Relaxed structures: KYTi2O6

In KYTi2O6, every Y atom was replaced by Sc or La. Each began in the structure of KYTi2O6, and the atoms and the lattice relaxed within its symmetry.

KYTi2O6 (Amm2), unstable to distortion according to a learned potential, relaxed in PBEsol (VASP):
{"group": "Amm2", "cell": {"a": 7.684, "b": 5.462, "c": 5.541}, "sites": [["K", "2a", 0, 0, 0.0014], ["O", "2a", 0, 0, 0.4919], ["O", "2b", 0.5, 0, 0.4655], ["O", "8f", 0.2782, 0.2461, 0.2321], ["Ti", "4c", 0.2478, 0, 0.5107], ["Y", "2b", 0.5, 0, 0.0513]]}

KScTi2O6 (Amm2), unstable to distortion according to a learned potential, relaxed in PBEsol (VASP):
{"group": "Amm2", "cell": {"a": 7.635, "b": 5.415, "c": 5.668}, "sites": [["K", "2a", 0, 0, 0.0017], ["O", "2a", 0, 0, 0.4919], ["O", "2b", 0.5, 0, 0.4616], ["O", "8f", 0.2803, 0.2372, 0.2166], ["Sc", "2b", 0.5, 0, 0.1115], ["Ti", "4c", 0.2484, 0, 0.5133]]}
